Relaxed structures from a DFT study of P on O's site in TiO2 (P42/mnm)

They can include metastable forms and reference structures, such as a clean host or a free molecule. Learned potentials proposed many of the starting structures, and made any amorphous part.

A periodic cell (O127PTi64, charge +7), relaxed in r2SCAN:
192
Lattice="-9.1927 -9.1927 0 9.1927 -9.1927 0 0 -9.1927 11.8124" pbc="T T T"
O 3.124 -15.244 0.014
O 5.975 -12.396 0.002
O 3.181 -10.598 0.004
Ti -0.101 -4.618 0.006
Ti 4.518 -4.539 0.027
Ti 0.331 -1.123 0.007
P -0.037 -16.27 0.673
O 0.722 -15.092 1.359
O -0.913 -12.996 1.435
O 0.918 -5.423 1.434
O -0.821 -17.253 1.54
O -3.736 -14.692 1.454
O -5.531 -12.91 1.482
O 3.684 -12.896 1.468
Ti -2.329 -11.502 1.462
Ti 2.283 -11.516 1.498
Ti 6.796 -11.474 1.512
O -3.692 -10.112 1.469
O 0.897 -10.111 1.452
O 5.466 -10.096 1.48
O -5.48 -8.34 1.484
O -0.922 -8.311 1.454
O 3.709 -8.267 1.475
Ti -2.309 -6.894 1.479
Ti 2.27 -6.884 1.458
O -3.729 -5.518 1.472
O -0.924 -3.657 1.482
Ti -2.652 -16.153 1.616
Ti 2.604 -16.088 1.631
Ti -6.729 -11.463 1.589
O -8.148 -10.039 1.655
O -1.522 -15.187 2.931
Ti 4.635 -13.716 2.924
O 1.368 -12.481 2.902
O -3.22 -12.416 2.942
O -1.4 -10.636 2.931
O 3.159 -10.63 2.948
O 7.795 -10.526 2.923
Ti -0.009 -9.231 2.868
O -3.196 -7.791 2.949
O 1.378 -7.788 2.922
O -1.394 -5.99 2.929
O 3.19 -5.995 2.947
Ti 0.032 -4.533 2.92
O -3.257 -17.042 3.038
O 1.464 -16.991 2.954
O 3.221 -15.151 3.012
O -7.769 -12.369 2.96
O 5.996 -12.371 2.96
O -5.927 -10.61 3.015
Ti 4.486 -9.255 2.977
Ti -4.507 -9.2 3
Ti 0.039 -18.434 3.107
Ti -4.611 -13.813 3.058
Ti -0.154 -13.775 3.06
O 3.71 -17.491 4.431
O 0.838 -14.729 4.412
O 5.517 -14.687 4.401
O -0.936 -12.913 4.441
O 3.702 -12.908 4.42
O 8.29 -12.863 4.415
Ti 2.257 -11.562 4.425
Ti -2.354 -11.496 4.412
O -3.681 -10.093 4.449
O 0.888 -10.129 4.381
O 5.474 -10.104 4.42
O -0.917 -8.304 4.372
O 3.656 -8.319 4.429
Ti -2.276 -6.856 4.394
Ti 2.271 -6.885 4.386
O 0.883 -5.484 4.416
O 0.908 -19.285 4.477
O -0.878 -17.453 4.459
Ti -2.256 -16.082 4.51
Ti 2.225 -16.138 4.501
O -3.717 -14.698 4.453
O -5.504 -12.903 4.453
Ti -6.871 -11.501 4.493
Ti 6.913 -11.455 4.481
Ti -0.034 -9.19 5.742
Ti 4.618 -13.851 5.839
O 1.38 -21.585 5.914
O -1.405 -19.773 5.922
O 3.193 -19.79 5.933
Ti 4.562 -18.354 5.931
O -3.209 -16.991 5.918
O 1.393 -16.997 5.945
O -6.014 -15.201 5.902
O -1.418 -15.181 5.94
O 3.196 -15.191 5.91
Ti 9.167 -13.775 5.86
O -3.206 -12.391 5.918
O 1.396 -12.439 5.888
O 5.999 -12.39 5.892
O -1.401 -10.603 5.876
O 3.188 -10.638 5.867
Ti 4.613 -9.2 5.888
O -3.188 -7.794 5.904
O 1.366 -7.806 5.873
O -1.39 -6.011 5.903
Ti -0.025 -18.376 6.007
Ti -4.604 -13.81 5.963
Ti 0.023 -13.835 5.982
Ti 6.951 -16.153 7.327
Ti -6.932 -16.127 7.297
Ti 2.365 -11.564 7.316
Ti -2.284 -11.45 7.337
O 0.935 -10.142 7.275
O -0.889 -8.335 7.332
O -0.93 -22.122 7.395
Ti -2.309 -20.72 7.407
Ti 2.25 -20.726 7.396
O -3.711 -19.277 7.385
O 0.888 -19.285 7.406
O -5.537 -17.503 7.373
O -0.919 -17.482 7.411
O 3.699 -17.478 7.404
Ti -2.313 -16.075 7.429
Ti 2.316 -16.074 7.431
O -8.302 -14.696 7.355
O -3.716 -14.697 7.407
O 0.893 -14.696 7.402
O 5.52 -14.709 7.394
O -5.521 -12.906 7.398
O -0.892 -12.873 7.386
O 3.709 -12.923 7.351
O -3.699 -10.088 7.388
Ti 0.116 -9.325 8.611
Ti 0.008 -23.08 8.797
Ti -4.613 -18.35 8.811
O -7.881 -16.967 8.847
O -6.015 -15.207 8.844
Ti 4.609 -13.8 8.755
O -3.218 -12.391 8.836
O 1.413 -12.389 8.842
O 3.231 -10.62 8.804
O -3.242 -21.578 8.864
O 1.376 -21.589 8.874
O -1.412 -19.795 8.866
O 3.188 -19.795 8.856
Ti -0.007 -18.389 8.896
Ti 4.565 -18.429 8.861
O 6.028 -17.05 8.878
O -3.23 -16.979 8.873
O 1.385 -16.972 8.877
O 7.836 -15.315 8.926
O -1.409 -15.187 8.878
O 3.205 -15.179 8.87
Ti -4.611 -13.773 8.872
Ti -0.027 -13.749 8.899
O -1.403 -10.53 8.891
Ti -6.872 -16.051 10.215
Ti 2.429 -11.528 10.222
O 0.987 -10.035 10.157
O 0.917 -23.84 10.348
O -0.972 -22.118 10.296
O 3.672 -22.096 10.345
Ti 2.314 -20.658 10.298
Ti -2.356 -20.633 10.33
O -3.716 -19.275 10.322
O 0.898 -19.289 10.339
O 5.458 -19.307 10.345
O -0.924 -17.493 10.345
O 3.702 -17.471 10.336
Ti -2.333 -16.099 10.342
Ti 2.27 -16.065 10.349
Ti 6.631 -16.015 10.255
O -3.727 -14.699 10.342
O 5.487 -14.66 10.346
O -0.937 -12.862 10.325
O 3.662 -12.917 10.337
Ti -2.414 -11.514 10.277
O -5.567 -17.505 10.351
O 0.913 -14.619 10.374
O 1 -26.252 11.704
O -1.145 -24.679 11.727
Ti -0.008 -22.735 11.681
O -3.241 -21.59 11.801
O 1.398 -21.583 11.81
O -6.001 -19.793 11.807
O -1.391 -19.828 11.803
O 7.755 -19.732 11.792
Ti -4.593 -18.408 11.778
Ti -0.021 -18.386 11.792
Ti 4.517 -18.402 11.811
O -3.216 -16.989 11.811
O 1.381 -16.977 11.809
O 6.059 -17.027 11.789
O -1.419 -15.17 11.811
O 3.203 -15.185 11.807
Ti -4.613 -13.808 11.801
O 1.164 -12.047 11.805

A periodic cell (O51PTi26, charge +7), relaxed in r2SCAN:
78
Lattice="9.1927 0 -2.9531 0 4.5963 -8.8593 4.5963 9.1927 0" pbc="T T T"
Ti 6.909 7.006 -10.318
O 10.14 8.188 -10.334
O 10.066 12.875 -10.266
O 8.333 5.469 -10.237
O 8.333 10.003 -10.214
Ti 11.463 11.427 -10.22
P 6.833 13.709 -9.483
O 10.625 5.918 -8.818
O 6.055 6.024 -8.821
O 3.185 7.701 -8.836
O 7.86 7.765 -8.798
Ti 9.373 8.988 -8.798
Ti 4.522 9.178 -8.827
O 10.63 10.543 -8.787
O 5.955 10.656 -8.78
O 12.419 12.397 -8.83
O 7.605 12.584 -8.775
Ti 4.957 4.606 -8.714
O 1.446 5.545 -8.659
Ti 9.097 4.737 -8.603
O 3.78 5.494 -7.383
O 5.497 8.304 -7.37
O 8.379 10.023 -7.37
O 12.913 10.088 -7.373
O 5.523 3.653 -7.286
O 8.274 5.534 -7.252
Ti 6.883 7.009 -7.307
O 10.142 8.231 -7.281
O 3.67 10.037 -7.336
Ti 7.051 11.191 -7.294
Ti 11.547 11.489 -7.321
Ti 11.493 6.84 -7.223
Ti 2.415 6.874 -7.202
O 3.101 3.204 -5.94
O 5.995 6.015 -5.854
O 7.801 7.815 -5.857
Ti 4.584 9.13 -5.919
O 5.974 10.578 -5.915
O 10.596 10.573 -5.876
O 7.776 3.19 -5.834
Ti 4.517 4.633 -5.849
Ti 9.082 4.552 -5.767
O 10.602 5.95 -5.827
O 3.229 7.752 -5.825
Ti 9.258 9.227 -5.794
O 12.817 10.115 -4.486
Ti 2.183 2.306 -4.442
O 0.86 3.691 -4.375
O 5.442 3.671 -4.407
O 3.698 5.47 -4.372
Ti 11.497 6.781 -4.376
Ti 6.911 6.926 -4.449
O 10.099 8.244 -4.356
O 5.521 8.316 -4.383
O 8.301 10.05 -4.355
Ti 6.753 2.321 -4.349
O 10.067 3.684 -4.349
O 8.295 5.488 -4.34
Ti 4.572 9.231 -3.052
Ti 8.692 0.125 -2.979
O 3.226 3.187 -2.985
O 5.958 5.956 -2.966
Ti 9.188 9.036 -2.98
O 1.379 1.448 -2.876
O 7.798 3.181 -2.93
Ti 4.614 4.582 -2.934
Ti 9.217 4.602 -2.868
O 10.584 5.973 -2.878
O 12.454 7.722 -2.887
O 3.254 7.751 -2.858
O 6.007 1.347 -2.848
O 7.787 7.697 -2.816
Ti 2.323 2.578 -1.573
Ti 6.896 6.506 -1.53
O 5.534 3.736 -1.423
O 3.66 5.419 -1.437
O 5.69 8.397 -1.374
O 3.355 0.718 -1.324

A periodic cell (O127PTi64, charge +7), relaxed in r2SCAN:
192
Lattice="-9.1927 -9.1927 0 9.1927 -9.1927 0 0 -9.1927 11.8124" pbc="T T T"
O -1.406 -15.182 0.002
Ti -0.028 -13.789 0.035
Ti 4.618 -13.75 0.006
O -3.199 -12.423 0.007
O -1.441 -10.57 0.007
Ti 0.015 -9.184 0.017
O 6.375 -8.03 0.001
O -3.199 -7.789 0.002
O 3.206 -5.978 0.001
Ti -0.02 -4.672 -0.001
O 1.362 -3.13 0.022
O -1.336 -1.405 0.018
O -6.291 -10.34 0.081
Ti -4.35 -9.198 0.13
O -7.906 -8.234 0.133
O 3.776 -8.267 1.43
O 0.876 -14.752 1.462
O -3.724 -14.72 1.472
O -5.46 -12.892 1.465
O -0.887 -12.896 1.486
O 3.692 -12.908 1.47
Ti 6.89 -11.568 1.546
Ti -2.236 -11.525 1.484
Ti 2.286 -11.523 1.465
O -3.733 -10.159 1.518
O 0.893 -10.108 1.464
O 5.525 -10.12 1.487
O -5.461 -8.273 1.465
O -0.9 -8.285 1.472
Ti -2.273 -6.873 1.512
Ti 2.321 -6.889 1.453
O -3.707 -5.511 1.464
O 0.918 -5.482 1.475
O -0.918 -3.722 1.463
Ti -2.344 -15.967 1.579
Ti 2.349 -16.041 1.59
Ti -6.819 -11.752 1.556
O -0.848 -17.38 1.677
Ti 4.623 -13.796 2.934
O -7.854 -12.35 2.936
O -3.189 -12.427 2.944
O 1.407 -12.416 2.936
O -1.409 -10.595 2.948
O 3.198 -10.59 2.931
O 7.863 -10.586 2.918
O -6.122 -10.542 2.885
Ti 0.009 -9.194 2.911
Ti 4.62 -9.189 2.9
O -3.203 -7.809 2.938
O 1.418 -7.8 2.93
O 3.212 -5.98 2.941
O 1.421 -17.062 2.971
O -3.199 -16.961 2.975
O 3.181 -15.197 2.971
O -1.432 -15.144 3
Ti 0.025 -13.796 2.998
O 6.003 -12.398 2.97
Ti -4.697 -9.166 3.015
O -1.408 -5.996 2.953
Ti -0.052 -4.61 2.952
Ti -4.601 -13.773 3.053
Ti -0.123 -18.256 3.21
O 0.881 -14.72 4.437
O 5.483 -14.705 4.412
O -5.511 -12.856 4.414
O -0.892 -12.894 4.427
O 3.693 -12.9 4.401
O 8.299 -12.884 4.422
Ti -2.348 -11.493 4.405
Ti 2.317 -11.498 4.375
O -3.736 -10.117 4.415
O 0.905 -10.105 4.396
O 5.517 -10.078 4.42
O -0.896 -8.296 4.401
O 3.693 -8.293 4.408
Ti -2.331 -6.935 4.418
Ti 2.303 -6.878 4.373
O 0.91 -5.486 4.402
O 0.862 -19.267 4.485
O 3.688 -17.485 4.46
O -0.944 -17.44 4.543
Ti 2.237 -16.119 4.512
Ti -2.358 -16.004 4.492
O -3.725 -14.666 4.461
Ti 6.921 -11.482 4.484
Ti -6.951 -11.422 4.482
Ti 4.559 -13.804 5.843
Ti 0 -9.22 5.798
Ti 4.575 -9.172 5.815
O 1.404 -21.568 5.905
O -1.408 -19.78 5.933
O 3.185 -19.768 5.909
Ti 4.609 -18.4 5.949
O -3.242 -16.979 5.923
O 1.39 -17.013 5.942
O -5.998 -15.182 5.899
O -1.441 -15.186 5.946
O 3.185 -15.199 5.908
Ti -9.14 -13.814 5.88
Ti 0 -13.745 5.922
O -3.194 -12.379 5.919
O 1.4 -12.394 5.89
O 5.997 -12.392 5.891
O -1.388 -10.591 5.886
O 3.21 -10.602 5.866
O -3.197 -7.804 5.895
O 1.392 -7.795 5.861
O -1.401 -5.991 5.878
Ti -4.669 -13.772 5.966
Ti -0.001 -18.421 6.073
Ti -6.928 -16.175 7.304
Ti 6.888 -16.048 7.314
Ti -2.259 -11.48 7.325
Ti 2.317 -11.435 7.299
O 0.936 -10.063 7.345
O -0.894 -8.277 7.327
O -0.896 -22.061 7.36
Ti -2.294 -20.741 7.4
Ti 2.338 -20.656 7.419
O -3.716 -19.315 7.366
O 0.891 -19.297 7.441
O -5.533 -17.542 7.399
O -0.933 -17.488 7.43
O 3.711 -17.494 7.393
Ti -2.357 -16.112 7.379
Ti 2.312 -16.112 7.427
O -8.298 -14.672 7.379
O -3.709 -14.673 7.388
O 0.879 -14.722 7.379
O 5.486 -14.688 7.355
O -5.488 -12.858 7.407
O -0.906 -12.903 7.392
O 3.693 -12.899 7.357
O -3.668 -10.09 7.393
Ti -4.573 -18.532 8.747
Ti -0.033 -9.138 8.692
Ti -0.009 -22.906 8.807
O 6.016 -16.96 8.845
O -5.952 -15.151 8.788
O 7.774 -15.115 8.801
Ti -0.04 -13.909 8.836
Ti 4.588 -13.787 8.751
O 1.35 -12.446 8.765
O -3.219 -21.597 8.869
O 1.403 -21.577 8.86
O -1.441 -19.775 8.875
O 3.203 -19.772 8.879
Ti -0.025 -18.376 8.945
Ti 4.668 -18.363 8.883
O -3.287 -17.009 8.907
O 1.411 -16.999 8.889
O -7.793 -16.915 8.854
O -1.435 -15.217 8.864
O 3.206 -15.185 8.861
Ti -4.519 -13.738 8.877
O -3.168 -12.379 8.854
O 3.199 -10.706 8.879
O -1.327 -10.581 8.887
O 8.356 -17.324 10.14
Ti 6.907 -15.941 10.225
Ti -6.88 -15.763 10.176
Ti 2.232 -11.847 10.191
O 0.852 -23.861 10.325
O -0.914 -22.065 10.339
O 3.681 -22.106 10.336
Ti -2.28 -20.699 10.347
Ti 2.291 -20.695 10.328
O 5.54 -19.305 10.324
Ti -2.331 -16.093 10.31
Ti 2.347 -16.107 10.35
O -3.704 -14.691 10.342
O 0.932 -14.668 10.336
O 5.478 -14.717 10.327
O -0.893 -12.908 10.331
Ti -2.246 -11.569 10.286
O 1.131 -10.016 10.267
O -3.806 -19.288 10.375
O 0.884 -19.299 10.356
O -0.916 -17.479 10.357
O 3.781 -17.458 10.375
O 3.701 -12.925 10.354
O -5.919 -17.649 10.471
P -7.086 -18.429 11.145
Ti -4.512 -23.031 11.783
O 1.4 -21.595 11.81
O 3.219 -19.799 11.809
Ti 4.585 -18.499 11.798
Ti 8.157 -18.03 11.806
O 1.415 -16.993 11.81
O -6.062 -15.26 11.798
O -1.405 -15.197 11.806
O -3.191 -12.393 11.808

A periodic cell (O51PTi26, charge +7), relaxed in HSE06:
78
Lattice="9.1927 0 -2.9531 0 4.5963 -8.8593 4.5963 9.1927 0" pbc="T T T"
O 8.348 5.444 -10.402
O 10.064 8.223 -10.356
Ti 7.113 6.811 -10.312
O 8.28 10.018 -10.313
O 10.128 12.839 -10.337
Ti 11.474 11.473 -10.217
O 5.805 6.099 -8.958
Ti 9.301 4.532 -8.862
O 10.607 6.026 -8.891
Ti 4.691 4.424 -8.812
O 7.783 7.74 -8.836
O 3.297 7.757 -8.837
Ti 9.176 9.062 -8.829
Ti 4.607 9.391 -8.821
O 10.574 10.548 -8.815
O 6 10.636 -8.839
O 7.852 12.294 -8.841
O 12.389 12.295 -8.828
Ti 4.5 13.461 -8.814
O 8.216 5.451 -7.476
O 0.946 3.713 -7.42
O 3.639 5.439 -7.426
Ti 11.399 6.896 -7.394
Ti 6.692 6.989 -7.396
O 10.076 8.29 -7.352
O 5.502 8.379 -7.362
O 8.284 10.039 -7.364
O 3.669 10.085 -7.356
Ti 11.451 11.289 -7.379
Ti 7.011 11.434 -7.367
O 5.539 3.697 -7.314
Ti 2.453 7.033 -7.264
O 12.835 9.958 -7.342
Ti 9.08 4.85 -6.061
Ti 4.531 4.68 -5.972
O 3.199 3.179 -5.863
O 5.955 6.016 -5.932
O 10.539 5.997 -5.902
O 7.788 7.727 -5.919
O 3.204 7.794 -5.895
Ti 9.109 9.164 -5.866
Ti 4.669 9.371 -5.882
O 5.989 10.661 -5.868
O 8.096 2.976 -5.806
O 10.583 10.611 -5.83
P 9.299 2.253 -5.074
O 3.643 5.524 -4.451
Ti 6.942 6.797 -4.485
O 5.524 8.271 -4.481
Ti 2.402 2.366 -4.408
O 0.914 3.79 -4.403
O 5.466 3.804 -4.435
O 8.258 5.406 -4.446
Ti 11.343 6.802 -4.386
O 10.082 8.291 -4.421
O 8.227 10.043 -4.388
O 8.549 1.115 -4.321
Ti 6.482 2.373 -4.261
O 9.968 3.389 -4.336
Ti 4.61 8.819 -3.058
O 1.095 1.5 -3.005
O 3.313 3.184 -2.951
Ti 4.537 4.861 -2.975
O 10.538 5.92 -2.967
O 7.807 7.689 -2.967
Ti 9.125 8.993 -2.955
O 7.672 3.168 -2.943
Ti 9.145 4.601 -2.862
O 5.968 6.051 -2.939
O 3.167 7.726 -2.919
O 12.335 7.734 -2.949
O 5.751 1.5 -2.804
Ti 4.053 2.413 -1.451
O 5.406 3.742 -1.452
O 3.659 5.541 -1.451
Ti 6.941 6.881 -1.451
O 5.524 8.313 -1.45
O 3.621 0.658 -1.441

A periodic cell (O51PTi26, charge +6, net moment 1 μB), relaxed in HSE06:
78
Lattice="9.1927 0 -2.9531 0 4.5963 -8.8593 4.5963 9.1927 0" pbc="T T T"
O 8.352 5.444 -10.412
O 10.066 8.237 -10.385
Ti 7.112 6.809 -10.35
O 8.275 10.058 -10.311
O 10.125 12.849 -10.345
Ti 11.439 11.444 -10.189
O 5.797 6.125 -8.997
Ti 9.292 4.577 -8.852
O 10.609 6.026 -8.903
O 7.796 7.745 -8.863
O 3.318 7.768 -8.861
O 7.831 12.335 -8.855
Ti 4.678 4.451 -8.84
Ti 9.222 9.114 -8.827
Ti 4.622 9.426 -8.826
O 10.569 10.552 -8.819
O 5.999 10.664 -8.849
O 12.384 12.329 -8.849
Ti 4.481 13.428 -8.801
O 8.238 5.45 -7.471
O 0.929 3.692 -7.405
O 5.484 3.713 -7.35
O 3.639 5.482 -7.433
Ti 11.345 6.853 -7.361
Ti 6.751 7.022 -7.413
O 10.063 8.282 -7.364
O 5.51 8.391 -7.375
O 3.687 10.104 -7.356
O 8.293 10.062 -7.384
Ti 7.008 11.459 -7.377
Ti 2.457 7.072 -7.268
O 12.893 10.038 -7.334
Ti 11.54 11.422 -7.308
Ti 4.548 4.734 -5.996
Ti 8.985 4.653 -6.039
O 3.202 3.209 -5.875
O 7.724 3.196 -5.892
O 10.526 5.948 -5.907
O 5.971 6.03 -5.946
O 3.189 7.823 -5.889
O 7.769 7.77 -5.943
Ti 9.154 9.234 -5.87
Ti 4.696 9.371 -5.892
O 6.026 10.647 -5.866
O 10.584 10.585 -5.842
O 3.65 5.547 -4.456
Ti 6.969 6.852 -4.502
O 5.487 8.278 -4.464
Ti 2.421 2.407 -4.416
Ti 6.611 2.49 -4.381
O 9.916 3.474 -4.449
O 0.893 3.733 -4.416
O 5.455 3.821 -4.444
O 8.283 5.466 -4.445
Ti 11.31 6.755 -4.405
O 10.065 8.268 -4.439
O 8.26 10.065 -4.409
O 8.623 1.153 -4.326
Ti 4.536 8.883 -3.077
Ti 4.562 4.871 -2.992
O 10.54 5.92 -2.956
O 5.984 6.062 -2.955
O 7.81 7.739 -2.979
O 12.316 7.728 -2.96
Ti 9.2 9.065 -2.98
O 1.27 1.439 -2.943
O 5.816 1.512 -2.864
O 3.352 3.186 -2.944
O 7.703 3.215 -2.947
Ti 9.097 4.646 -2.853
O 3.134 7.744 -2.93
P 0.773 1.958 -1.595
O 3.645 0.693 -1.475
O 5.447 3.774 -1.464
O 3.671 5.552 -1.465
Ti 6.93 6.955 -1.494
O 5.489 8.305 -1.467
Ti 4.131 2.426 -1.443

A periodic cell (O51PTi26, charge +5), relaxed in HSE06:
78
Lattice="9.1927 0 -2.9531 0 4.5963 -8.8593 4.5963 9.1927 0" pbc="T T T"
O 8.341 5.459 -10.395
Ti 7.101 6.829 -10.352
O 10.067 8.243 -10.391
O 10.127 12.844 -10.352
O 8.28 10.054 -10.327
Ti 11.459 11.454 -10.215
O 5.796 6.119 -8.99
O 10.597 6.022 -8.897
O 3.337 7.784 -8.85
O 7.793 7.751 -8.862
O 7.829 12.339 -8.855
O 12.377 12.343 -8.856
Ti 4.676 4.45 -8.845
Ti 9.268 4.592 -8.841
Ti 9.198 9.144 -8.847
Ti 4.639 9.438 -8.822
O 10.567 10.562 -8.846
O 6.011 10.657 -8.844
Ti 4.496 13.487 -8.821
O 8.246 5.447 -7.452
O 0.931 3.71 -7.408
O 5.47 3.704 -7.353
O 3.633 5.466 -7.434
Ti 11.349 6.88 -7.374
Ti 6.763 6.994 -7.403
O 10.06 8.289 -7.378
O 5.519 8.384 -7.376
O 3.702 10.114 -7.359
O 8.29 10.076 -7.387
O 12.877 10.055 -7.369
Ti 2.428 7.042 -7.305
Ti 11.533 11.42 -7.328
Ti 6.996 11.505 -7.334
Ti 9.012 4.603 -6.004
Ti 4.527 4.696 -5.984
O 7.693 3.212 -5.92
O 5.962 6.031 -5.942
O 10.548 5.954 -5.915
O 3.183 7.806 -5.926
O 7.764 7.773 -5.946
Ti 9.143 9.237 -5.889
Ti 4.698 9.325 -5.891
O 6.017 10.638 -5.864
O 10.577 10.579 -5.857
O 3.184 3.199 -5.845
O 5.466 3.799 -4.45
O 8.291 5.484 -4.453
O 3.662 5.551 -4.456
Ti 6.959 6.853 -4.493
O 10.067 8.269 -4.452
O 8.557 1.131 -4.389
Ti 6.651 2.456 -4.395
O 9.852 3.464 -4.446
O 0.891 3.719 -4.417
Ti 11.347 6.777 -4.429
O 5.492 8.308 -4.438
O 8.248 10.053 -4.409
Ti 2.352 2.345 -4.339
Ti 4.578 4.855 -3.011
O 10.56 5.927 -2.973
O 5.999 6.044 -2.962
O 7.811 7.738 -2.975
O 12.334 7.756 -2.97
Ti 4.526 8.97 -3.047
Ti 9.211 9.058 -2.991
O 1.268 1.459 -2.871
O 5.826 1.501 -2.877
O 3.353 3.185 -2.942
O 7.699 3.214 -2.946
Ti 9.135 4.638 -2.891
O 3.136 7.776 -2.942
O 3.666 0.69 -1.482
O 5.453 3.761 -1.468
O 3.693 5.557 -1.476
Ti 6.932 6.949 -1.482
O 5.477 8.279 -1.478
P 0.848 1.9 -1.391
Ti 4.122 2.429 -1.438

A periodic cell (O51PTi26, charge +3), relaxed in HSE06:
78
Lattice="9.1927 0 -2.9531 0 4.5963 -8.8593 4.5963 9.1927 0" pbc="T T T"
O 8.353 5.494 -10.378
O 10.047 12.834 -10.361
Ti 6.947 6.797 -10.313
O 10.025 8.183 -10.349
O 8.297 10.1 -10.286
Ti 11.42 11.292 -10.291
O 6.024 5.944 -8.858
O 3.143 7.754 -8.868
O 7.761 7.767 -8.859
O 10.583 10.517 -8.852
O 6.014 10.617 -8.854
O 12.345 12.324 -8.892
Ti 4.775 4.447 -8.803
Ti 9.214 4.473 -8.838
O 10.612 5.939 -8.799
Ti 9.192 9.025 -8.848
Ti 4.816 9.261 -8.833
O 7.814 12.378 -8.831
O 0.904 3.716 -7.411
O 3.726 5.469 -7.381
O 8.275 5.493 -7.422
Ti 6.835 6.876 -7.359
O 5.479 8.273 -7.363
O 3.693 10.032 -7.39
O 8.295 10.065 -7.385
O 12.856 10.052 -7.382
Ti 11.523 11.412 -7.375
O 5.5 3.65 -7.338
O 10.041 8.23 -7.34
Ti 6.943 11.519 -7.325
Ti 2.265 6.881 -7.173
Ti 9.124 9.214 -5.968
O 3.177 3.203 -5.914
O 7.724 3.163 -5.919
Ti 4.511 4.621 -5.923
Ti 8.925 4.62 -5.925
O 6.006 5.996 -5.91
O 12.311 7.744 -5.853
O 3.168 7.762 -5.859
O 7.75 7.796 -5.897
Ti 4.602 9.237 -5.883
O 10.597 10.535 -5.885
O 5.989 10.591 -5.922
O 10.679 5.762 -5.788
O 5.526 3.684 -4.456
Ti 6.815 6.974 -4.455
O 8.321 0.898 -4.375
Ti 6.846 2.206 -4.422
Ti 2.259 2.266 -4.363
O 0.813 3.666 -4.416
O 9.779 3.68 -4.415
O 3.783 5.538 -4.421
O 8.211 5.547 -4.418
Ti 11.371 6.973 -4.426
O 5.417 8.254 -4.428
O 10.024 8.251 -4.388
O 8.301 10.102 -4.413
Ti 2.389 6.802 -4.326
O 3.226 3.355 -3.099
O 5.96 10.503 -3.113
Ti 4.877 4.576 -2.994
O 10.632 5.811 -3.007
Ti 9.165 9.192 -2.99
O 5.979 1.355 -2.937
O 7.691 3.199 -2.932
Ti 8.964 4.61 -2.932
O 6.03 6.028 -2.909
O 12.328 7.715 -2.936
O 7.75 7.849 -2.935
Ti 13.597 8.982 -2.944
Ti 4.685 9.271 -2.906
Ti 2.362 4.017 -1.633
O 5.504 3.666 -1.453
O 3.706 5.403 -1.442
Ti 6.983 6.974 -1.45
O 5.51 8.339 -1.422
O 3.688 0.914 -1.338
P 2.487 1.803 -0.818

A periodic cell (O51PTi26, charge +1), relaxed in HSE06:
78
Lattice="9.1927 0 -2.9531 0 4.5963 -8.8593 4.5963 9.1927 0" pbc="T T T"
O 8.274 5.524 -10.254
Ti 6.788 6.933 -10.295
O 10.076 8.239 -10.339
O 8.298 10.05 -10.324
Ti 11.366 11.465 -10.251
O 10.044 12.871 -10.317
P 1.848 5.212 -9.323
Ti 4.306 4.735 -8.893
O 7.76 7.778 -8.859
Ti 4.59 9.27 -8.859
O 5.957 10.599 -8.895
O 12.338 12.368 -8.861
Ti 9.316 4.571 -8.814
O 5.946 6.031 -8.847
O 10.634 5.998 -8.837
O 3.144 7.725 -8.814
Ti 9.155 9.079 -8.781
O 10.573 10.571 -8.829
O 7.851 12.277 -8.83
O 5.459 3.73 -7.384
O 8.281 5.489 -7.378
Ti 6.831 6.822 -7.373
O 5.467 8.298 -7.379
O 10.088 8.272 -7.375
O 8.284 10.034 -7.387
O 3.684 10.053 -7.379
O 12.898 10.107 -7.369
Ti 6.861 11.53 -7.383
Ti 11.402 11.611 -7.403
O 5.417 12.832 -7.352
O 3.736 5.583 -7.27
Ti 2.38 7.055 -7.164
O 3.186 3.203 -5.971
Ti 4.682 9.252 -5.953
O 7.778 3.2 -5.915
Ti 4.591 4.548 -5.932
Ti 9.067 4.603 -5.92
O 6.017 6.01 -5.884
O 10.588 5.979 -5.899
O 7.778 7.785 -5.902
Ti 9.207 9.246 -5.905
O 6.006 10.578 -5.929
O 10.585 10.612 -5.898
O 3.191 7.848 -5.821
Ti 6.919 6.997 -4.468
O 10.118 8.271 -4.476
O 8.31 10.062 -4.458
Ti 2.343 2.222 -4.407
Ti 6.858 2.311 -4.412
O 0.874 3.714 -4.425
O 5.523 3.729 -4.419
O 10.068 3.707 -4.425
O 3.727 5.523 -4.424
O 8.278 5.475 -4.416
Ti 11.406 6.848 -4.373
O 5.497 8.327 -4.411
O 12.902 10.098 -4.433
Ti 2.325 6.857 -4.284
O 3.255 3.248 -3.139
Ti 4.529 9.304 -3.051
O 6.104 1.346 -2.985
O 1.406 1.468 -3.025
Ti 9.149 4.534 -2.96
Ti 4.651 4.698 -2.991
O 7.777 3.198 -2.94
O 10.549 5.968 -2.934
O 5.967 6.068 -2.902
O 12.351 7.681 -2.948
O 3.24 7.766 -2.9
O 7.82 7.763 -2.946
Ti 9.269 9.133 -2.933
Ti 8.82 0.016 -2.838
O 3.896 1.044 -1.694
Ti 2.409 2.623 -1.597
O 5.458 3.687 -1.487
O 3.642 5.407 -1.479
Ti 7.016 6.777 -1.496
O 5.767 8.578 -1.339
